Computed properties of CdHgBe2S4 (I-42m)

CdHgBe2S4 was derived from CdHgZn2S4 (I-4; itself made from CdS by substitution) by rearranging the Zn and Hg atoms into a pattern of space group I-42m, then replacing Zn by Be.

r2SCAN: meta-GGA DFT (VASP), gave the structure
PBEsol: plane-wave DFT (GPAW), relaxed for itself
MACE-MPA-0: machine-learned potential, relaxed for itself

Computing times, on virtual CPUs of a shared Intel Xeon server
Method | k-points | One run
r2SCAN (VASP) | 9×9×9 | not given
PBEsol (GPAW) | 9×9×9 | 7.1 min on 8 CPUs
MACE-MPA-0 | n/a | under 1 s on 1 CPU
One run is the wall time to compute the 8-atom cell from scratch, at fixed geometry with those k-points, plus any analysis of its bands, orbitals and charges, which differs between methods.

Spin-orbit coupling is left out of the properties listed below, though the crystal holds Hg. The formation energy's elemental references include the S8 molecule.

The crystal is tetragonal (I-42m). Its primitive cell in POSCAR format:
CdHgBe2S4
1.0
-2.623 2.623 5.657
2.623 -2.623 5.657
2.623 2.623 -5.657
S Be Hg Cd
4 2 1 1
Direct
0.1333 0.6671 0.9963
0.637 0.1708 0.0037
0.8292 0.8667 0.5
0.3329 0.363 0.5
0.9831 0.0169 0
0.4831 0.5169 0
0.2331 0.7669 0.5
0.7331 0.2669 0.5

Be has 4 S at 2.16 Å; Cd has 4 S at 2.52 Å; Hg has 4 S at 2.54 Å.

At 0 K, MACE-MPA-0 finds no imaginary vibration in a supercell of 64 atoms.

Property | Method and value
Band gap (eV) | r2SCAN gives 2.04
Formation energy (eV/atom) | r2SCAN gives −0.773, PBEsol gives −0.692, MACE-MPA-0 gives −0.630
Volume per atom (Å³) | r2SCAN gives 19.46, PBEsol gives 19.05, MACE-MPA-0 gives 19.77
Bulk modulus (GPa) | MACE-MPA-0 gives 63

In r2SCAN the gap is direct; the valence edge is mainly S p; the conduction edge is mainly S s, Hg s and S p.